Computed properties of La5ScO9 (R3)

This crystal was modelled from La5YO9 (R3; itself made from La2O3 by substitution) by replacing Y by Sc.

We optimised the atoms and lattice with plane-wave PBE in VASP, keeping the symmetry. We then ran LAK (VASP) and PBEsol (Quantum ESPRESSO) on the result. For comparison we relaxed it with the machine-learned potential SevenNet-l3i5+D3(BJ).

Computing times, on virtual CPUs of a shared server
Method | k-points | One run
PBE (VASP) | 5×5×5 | not given
PBEsol (Quantum ESPRESSO) | 5×5×5 | 8 min on 2 CPUs
LAK (VASP) | 5×5×5 | not given
SevenNet-l3i5+D3(BJ) | n/a | 1.1 s on 1 CPU
One run is the wall time to compute the 15-atom cell from scratch, at fixed geometry with those k-points, plus any analysis of its bands, orbitals and charges, which differs between methods.

In PBE, the conduction edge lies off the points of symmetry and was only roughly located, which at times puts the electron mass 10% or more off.

The crystal is trigonal (R3). Its primitive cell in extended XYZ format, in Å:
15
Lattice="-3.3506 -1.9345 -6.2624 0 3.8689 -6.2624 3.3506 -1.9345 -6.2624" pbc="T T T"
O -1.323 -1.93 -8.409
O 0 0 -10.18
O 0.906 1.897 -12.435
O -1.01 2.111 -8.409
O 0 0 -4.043
O -2.096 -0.164 -12.435
O 2.333 -0.18 -8.409
O 0 0 -16.512
O 1.19 -1.733 -12.435
Sc 0 0 -2.037
La -1.087 -1.926 -11.044
La 0 0 -7.791
La -1.124 1.905 -11.044
La 2.212 0.021 -11.044
La 0 0 -14.071

La has 7 O at 2.36 to 2.77 Å; Sc has 4 O at 2.01 to 2.03 Å.

Property | Method and value
Band gap (eV) | PBE gives 3.81, LAK gives 4.29, PBEsol gives 3.75
Formation energy (eV/atom) | PBE gives −3.426, SevenNet-l3i5+D3(BJ) gives −3.500
Volume per atom (Å³) | PBE gives 16.24, SevenNet-l3i5+D3(BJ) gives 15.74
Bulk modulus (GPa) | SevenNet-l3i5+D3(BJ) gives 88
Harmonic-mean electron mass (m_e) | PBE gives 1.211, PBEsol gives 1.108

In PBE the gap is indirect; the valence edge is mainly O p; the conduction edge is mainly La d and Sc d.

At 0 K, SevenNet-l3i5+D3(BJ) finds no imaginary vibration at the zone centre.